Relaxed structures: Ag7Al3

Shear strain was applied to Ag7Al3 between [001] and [010]. The strain is the decrease of the right angle between them, in hundredths of a radian. Indices refer to the conventional cell of the ordered crystal (C2/m). On the cubic axes of the simpler crystal in which Al and Ag aren't told apart, [001] is of the type <110> and [010] is of the type <100>. Only the atoms relaxed in the strained cells.

Ag7Al3 (C2/m), relaxed in PBEsol (VASP):
{"group": "C2/m", "cell": {"a": 14.439, "b": 4.055, "c": 5.648, "beta": 102.76}, "sites": [["Ag", "2a", 0, 0, 0], ["Ag", "4i", 0.0951, 0.5, 0.3111], ["Ag", "4i", 0.1068, 0.5, 0.8162], ["Ag", "4i", 0.203, 0, 0.6141], ["Al", "2c", 0, 0, 0.5], ["Al", "4i", 0.1975, 0, 0.1136]]}

Ag7Al3 (C2/m), +0.75% shear strain between [001] and [010], relaxed in r2SCAN (VASP):
{"group": "P-1", "cell": {"a": 4.084, "b": 5.695, "c": 7.553, "alpha": 101.87, "beta": 105.59, "gamma": 90.43}, "sites": [["Ag", "1a", 0, 0, 0], ["Ag", "2i", 0.2028, 0.6122, 0.4055], ["Ag", "2i", 0.3931, 0.1843, 0.7861], ["Ag", "2i", 0.4049, 0.6896, 0.8101], ["Al", "1c", 0, 0.5, 0], ["Al", "2i", 0.1987, 0.1107, 0.3974]]}

Ag7Al3 (C2/m), +0.75% shear strain between [001] and [010], relaxed in PBEsol (VASP):
{"group": "P-1", "cell": {"a": 4.054, "b": 5.649, "c": 7.496, "alpha": 102.15, "beta": 105.59, "gamma": 90.43}, "sites": [["Ag", "1a", 0, 0, 0], ["Ag", "2i", 0.2029, 0.6141, 0.406], ["Ag", "2i", 0.3934, 0.1838, 0.7864], ["Ag", "2i", 0.4048, 0.6889, 0.8098], ["Al", "1c", 0, 0.5, 0], ["Al", "2i", 0.1974, 0.1136, 0.395]]}

Ag7Al3 (C2/m), +1.5% shear strain between [001] and [010], relaxed in r2SCAN (VASP):
{"group": "P-1", "cell": {"a": 4.084, "b": 5.695, "c": 7.549, "alpha": 101.75, "beta": 105.5, "gamma": 90.86}, "sites": [["Ag", "1a", 0, 0, 0], ["Ag", "2i", 0.2028, 0.6122, 0.4055], ["Ag", "2i", 0.3933, 0.1843, 0.7861], ["Ag", "2i", 0.4048, 0.6896, 0.8101], ["Al", "1c", 0, 0.5, 0], ["Al", "2i", 0.1988, 0.1107, 0.3974]]}

Ag7Al3 (C2/m), +1.5% shear strain between [001] and [010], relaxed in PBEsol (VASP):
{"group": "P-1", "cell": {"a": 4.054, "b": 5.649, "c": 7.493, "alpha": 102.04, "beta": 105.51, "gamma": 90.86}, "sites": [["Ag", "1a", 0, 0, 0], ["Ag", "2i", 0.2028, 0.6141, 0.406], ["Ag", "2i", 0.3935, 0.1838, 0.7864], ["Ag", "2i", 0.4047, 0.6889, 0.8097], ["Al", "1c", 0, 0.5, 0], ["Al", "2i", 0.1974, 0.1136, 0.395]]}

Ag7Al3 (C2/m), +2.25% shear strain between [001] and [010], relaxed in r2SCAN (VASP):
{"group": "P-1", "cell": {"a": 4.084, "b": 5.695, "c": 7.546, "alpha": 101.64, "beta": 105.42, "gamma": 91.29}, "sites": [["Ag", "1a", 0, 0, 0], ["Ag", "2i", 0.2028, 0.6122, 0.4055], ["Ag", "2i", 0.3934, 0.1843, 0.7862], ["Ag", "2i", 0.4047, 0.6897, 0.81], ["Al", "1c", 0, 0.5, 0], ["Al", "2i", 0.1988, 0.1106, 0.3975]]}

Ag7Al3 (C2/m), +2.25% shear strain between [001] and [010], relaxed in PBEsol (VASP):
{"group": "P-1", "cell": {"a": 4.054, "b": 5.649, "c": 7.49, "alpha": 101.92, "beta": 105.42, "gamma": 91.29}, "sites": [["Ag", "1a", 0, 0, 0], ["Ag", "2i", 0.2028, 0.6142, 0.406], ["Ag", "2i", 0.3938, 0.1839, 0.7865], ["Ag", "2i", 0.4045, 0.6889, 0.8096], ["Al", "1c", 0, 0.5, 0], ["Al", "2i", 0.1973, 0.1136, 0.395]]}
